Relaxed structures: In7GaTeSe7

In In7GaTeSe7, one Se atom in 28 (site 4 of 7) was replaced by As or Sb. All runs used one cell of 64 atoms, in which the atoms and the lattice relaxed.

As substituting for Se (site 4 of 7) in In7GaTeSe7 (P3m1), 1 in 28, spin-polarized, relaxed in PBE+D3(BJ):
{"group": "P3m1", "cell": {"a": 8.112, "c": 32.885}, "sites": [["As", "1a", 0, 0, 0.9102], ["Ga", "1c", "2/3", "1/3", 0.7099], ["Ga", "3d", 0.1666, 0.3333, 0.7099], ["In", "1b", "1/3", "2/3", 0.0374], ["In", "1b", "1/3", "2/3", 0.4655], ["In", "1b", "1/3", "2/3", 0.5505], ["In", "1b", "1/3", "2/3", 0.9524], ["In", "1c", "2/3", "1/3", 0.2017], ["In", "1c", "2/3", "1/3", 0.2863], ["In", "1c", "2/3", "1/3", 0.7901], ["In", "3d", 0.1667, 0.3335, 0.2017], ["In", "3d", 0.1668, 0.3335, 0.2863], ["In", "3d", 0.1669, 0.3337, 0.79], ["In", "3d", 0.3175, 0.1587, 0.9511], ["In", "3d", 0.3333, 0.1666, 0.5505], ["In", "3d", 0.3333, 0.1667, 0.4655], ["In", "3d", 0.3339, 0.1669, 0.0364], ["Se", "1a", 0, 0, 0.0754], ["Se", "1a", 0, 0, 0.4266], ["Se", "1a", 0, 0, 0.589], ["Se", "1b", "1/3", "2/3", 0.1631], ["Se", "1b", "1/3", "2/3", 0.6778], ["Se", "1b", "1/3", "2/3", 0.8283], ["Se", "3d", 0.3326, 0.1663, 0.8282], ["Se", "3d", 0.3331, 0.1666, 0.1633], ["Se", "3d", 0.3332, 0.1666, 0.6778], ["Se", "3d", 0.5, 0, 0.4266], ["Se", "3d", 0.5, 0, 0.589], ["Se", "3d", 0.5003, 0.0007, 0.0758], ["Se", "3d", 0.501, 0.0019, 0.9158], ["Te", "1b", "1/3", "2/3", 0.3331], ["Te", "3d", 0.3333, 0.1667, 0.333]]}

Sb substituting for Se (site 4 of 7) in In7GaTeSe7 (P3m1), 1 in 28, spin-polarized, relaxed in PBE+D3(BJ):
{"group": "P3m1", "cell": {"a": 8.122, "c": 33.032}, "sites": [["Ga", "1c", "2/3", "1/3", 0.7079], ["Ga", "3d", 0.1667, 0.3334, 0.7085], ["In", "1b", "1/3", "2/3", 0.0383], ["In", "1b", "1/3", "2/3", 0.4653], ["In", "1b", "1/3", "2/3", 0.5499], ["In", "1b", "1/3", "2/3", 0.9535], ["In", "1c", "2/3", "1/3", 0.2027], ["In", "1c", "2/3", "1/3", 0.2869], ["In", "1c", "2/3", "1/3", 0.7877], ["In", "3d", 0.1667, 0.3335, 0.2027], ["In", "3d", 0.1668, 0.3335, 0.287], ["In", "3d", 0.1673, 0.3346, 0.7883], ["In", "3d", 0.3255, 0.1627, 0.9536], ["In", "3d", 0.3333, 0.1666, 0.5499], ["In", "3d", 0.3333, 0.1667, 0.4652], ["In", "3d", 0.335, 0.1675, 0.0383], ["Sb", "1a", 0, 0, 0.9057], ["Se", "1a", 0, 0, 0.0765], ["Se", "1a", 0, 0, 0.4267], ["Se", "1a", 0, 0, 0.5882], ["Se", "1b", "1/3", "2/3", 0.1644], ["Se", "1b", "1/3", "2/3", 0.6767], ["Se", "1b", "1/3", "2/3", 0.8269], ["Se", "3d", 0, 0.5, 0.4267], ["Se", "3d", 0.0009, 0.5005, 0.0772], ["Se", "3d", 0.3323, 0.1662, 0.6766], ["Se", "3d", 0.3332, 0.1666, 0.1645], ["Se", "3d", 0.3338, 0.1669, 0.8261], ["Se", "3d", 0.5, 0.0001, 0.5882], ["Se", "3d", 0.501, 0.0021, 0.9168], ["Te", "1b", "1/3", "2/3", 0.3335], ["Te", "3d", 0.3334, 0.1667, 0.3334]]}
